Relaxed structures: PdSn2

In PdSn2, every Pd atom was replaced by Cu or Rh. Each began in the structure of PdSn2, and the atoms and the lattice relaxed within its symmetry.

PdSn2 (Fm-3m), relaxed in vdW-DF2 (VASP):
{"group": "Fm-3m", "cell": {"a": 6.821}, "sites": [["Pd", "4a", 0, 0, 0], ["Sn", "8c", 0.25, 0.25, 0.25]]}

PdSn2 (Fm-3m), relaxed in rSCAN (GPAW):
{"group": "Fm-3m", "cell": {"a": 6.483}, "sites": [["Pd", "4a", 0, 0, 0], ["Sn", "8c", 0.25, 0.25, 0.25]]}

PdSn2 (Fm-3m), relaxed in M06-SX (VASP):
{"group": "Fm-3m", "cell": {"a": 6.465}, "sites": [["Pd", "4a", 0, 0, 0], ["Sn", "8c", 0.25, 0.25, 0.25]]}

CuSn2 (Fm-3m), relaxed in LDA (VASP):
{"group": "Fm-3m", "cell": {"a": 6.342}, "sites": [["Cu", "4a", 0, 0, 0], ["Sn", "8c", 0.25, 0.25, 0.25]]}

CuSn2 (Fm-3m), relaxed in vdW-DF2 (VASP):
{"group": "Fm-3m", "cell": {"a": 6.798}, "sites": [["Cu", "4a", 0, 0, 0], ["Sn", "8c", 0.25, 0.25, 0.25]]}

CuSn2 (Fm-3m), relaxed in M06-SX (VASP):
{"group": "Fm-3m", "cell": {"a": 6.423}, "sites": [["Cu", "4a", 0, 0, 0], ["Sn", "8c", 0.25, 0.25, 0.25]]}

RhSn2 (Fm-3m), relaxed in vdW-DF2 (VASP):
{"group": "Fm-3m", "cell": {"a": 6.656}, "sites": [["Rh", "4a", 0, 0, 0], ["Sn", "8c", 0.25, 0.25, 0.25]]}

RhSn2 (Fm-3m), relaxed in M06-SX (VASP):
{"group": "Fm-3m", "cell": {"a": 6.323}, "sites": [["Rh", "4a", 0, 0, 0], ["Sn", "8c", 0.25, 0.25, 0.25]]}

CuSn2 (Fm-3m), held on the lattice of PdSn2, relaxed in r2SCAN (our DFT code):
{"group": "Fm-3m", "cell": {"a": 6.481}, "sites": [["Cu", "4a", 0, 0, 0], ["Sn", "8c", 0.25, 0.25, 0.25]]}

CuSn2 (Fm-3m), held on the lattice of PdSn2, relaxed in PBEsol (our DFT code):
{"group": "Fm-3m", "cell": {"a": 6.444}, "sites": [["Cu", "4a", 0, 0, 0], ["Sn", "8c", 0.25, 0.25, 0.25]]}

CuSn2 (Fm-3m), held on the lattice of PdSn2, relaxed in LDA (VASP):
{"group": "Fm-3m", "cell": {"a": 6.395}, "sites": [["Cu", "4a", 0, 0, 0], ["Sn", "8c", 0.25, 0.25, 0.25]]}

CuSn2 (Fm-3m), held on the lattice of PdSn2, relaxed in vdW-DF2 (VASP):
{"group": "Fm-3m", "cell": {"a": 6.821}, "sites": [["Cu", "4a", 0, 0, 0], ["Sn", "8c", 0.25, 0.25, 0.25]]}

CuSn2 (Fm-3m), held on the lattice of PdSn2, relaxed in rSCAN (GPAW):
{"group": "Fm-3m", "cell": {"a": 6.483}, "sites": [["Cu", "4a", 0, 0, 0], ["Sn", "8c", 0.25, 0.25, 0.25]]}

CuSn2 (Fm-3m), held on the lattice of PdSn2, relaxed in HSE06 (our DFT code):
{"group": "Fm-3m", "cell": {"a": 6.464}, "sites": [["Cu", "4a", 0, 0, 0], ["Sn", "8c", 0.25, 0.25, 0.25]]}

CuSn2 (Fm-3m), held on the lattice of PdSn2, relaxed in M06-SX (VASP):
{"group": "Fm-3m", "cell": {"a": 6.465}, "sites": [["Cu", "4a", 0, 0, 0], ["Sn", "8c", 0.25, 0.25, 0.25]]}
